Crystal record: NiMo3 (R-3m)

NiMo3 was built from Fe (Im-3m) by replacing 75% of the Fe by Mo in an ordered pattern, then replacing Fe by Ni.

We optimised the atoms and lattice with plane-wave PBE in VASP, keeping the symmetry. For comparison we relaxed it with the machine-learned potential PET-OMat-S.

Computing times, on virtual CPUs of a shared server
Method | k-points | One run
PBE (VASP) | 9×9×9 | 1.8 min on 4 CPUs
TPSS (VASP) | 9×9×9 | 4.1 min on 8 CPUs
PET-OMat-S | n/a | under 1 s on 1 CPU
One run is the wall time to compute the 8-atom cell from scratch, at fixed geometry with those k-points, plus any analysis of its bands, orbitals and charges, which differs between methods.

To within 0.02 Å, the relaxed crystal has the higher symmetry Fm-3m. A machine-learned potential finds that this structure, once disturbed, distorts and gains at least 62 meV per atom. In a test of crystals so near a higher symmetry, about one in twenty had stopped over 1 meV per atom short of its minimum. The density of states is a broadened average over interpolated bands, and can be 20% or more from the value at the Fermi level itself. The properties listed below are for a state with no moment on Ni.

{"space_group": "R-3m (No. 166, hexagonal axes)", "abc_angstrom": [4.366, 4.366, 10.696], "angles": [90, 90, 120], "sites": [["Mo", "6c", 0, 0, 0.2499], ["Mo", "3b", 0, 0, 0.5], ["Ni", "3a", 0, 0, 0]]}

Formation energy (eV/atom): PBE gives 0.213, PET-OMat-S gives 0.223
Volume per atom (Å³): PBE gives 14.72, PET-OMat-S gives 14.67
Density of states within 0.4 eV of E_F (states/eV per atom): PBE gives 1.35

It has no band gap in PBE, and the states at the Fermi level are mainly Mo d and Ni d.

At 0 K, PET-OMat-S finds it unstable against strain. In PBE it is unstable against its elements.